Crystal record: Sn2SiGe2 (Imm2)

This crystal was derived from Sn2Si3 (Imm2; itself made from Si by substitution) by replacing 66.7% of the Si by Ge in an ordered pattern.

We optimised the atoms and lattice with plane-wave r2SCAN, keeping the symmetry. For comparison we relaxed it with the hybrid HSE06 and PBEsol.

Computing times, on virtual CPUs of a shared AMD EPYC server
Method | k-points | One run
r2SCAN | 8×8×8 | 1.9 min on 2 CPUs
PBEsol | 8×8×8 | 2.4 min on 1 CPU
r2SCAN+rVV10 | 8×8×8 | 81 s on 2 CPUs
HSE06 | 8×8×8 | 79 s on 16 CPUs
One run is the wall time to compute the 10-atom cell from scratch, at fixed geometry with those k-points, plus any analysis of its bands, orbitals and charges, which differs between methods.

The hardness isn't simulated, but is estimated as 0.151 times the shear modulus, by Teter's empirical rule. In tests on known covalent crystals, that was typically within 20% of the measured hardness, and at times 50% off. It leaves out the hardening of real samples by alloying, dopants and other defects. HSE06 tends to make a metal's bands too wide and its moments too large, so a GGA is often nearer to measurement. The density of states is a broadened average over interpolated bands, and can be 20% or more from the value at the Fermi level itself.

Orthorhombic, Imm2 (No. 44), with a = 4.211 Å, b = 4.232 Å, c = 30.092 Å
Si 2a (0, 0, 0.1008), 2b (1/2, 0, 0.2465)
Ge 2a (0, 0, 0.7035), 2a (0, 0, 0.2898), 2b (1/2, 0, 0.4529), 2b (1/2, 0, 0.0574)
Sn 2b (0, 1/2, 0.1510), 2b (0, 1/2, 0.3417), 2a (0, 0, 0.9014), 2a (0, 0, 0.5051)

Property | Method and value
Formation energy (eV/atom) | r2SCAN gives 0.094, HSE06 gives 0.097, PBEsol gives 0.085
Volume per atom (Å³) | r2SCAN gives 26.81, HSE06 gives 26.78, PBEsol gives 26.64
Bulk modulus (GPa) | PBEsol gives 58
Vickers hardness estimate (GPa) | PBEsol gives 4.9
Density of states within 0.4 eV of E_F (states/eV per atom) | r2SCAN gives 0.07, HSE06 gives 0.03, PBEsol gives 0.11
Shear modulus (GPa) | PBEsol gives 33

It has no band gap in r2SCAN. It has none in HSE06 either. The machine-learned potential SevenNet-l3i5 disagrees on the Vickers hardness estimate, giving 2.8 GPa.

At 0 K, r2SCAN finds no imaginary vibration at the zone centre. In r2SCAN it is unstable against its elements.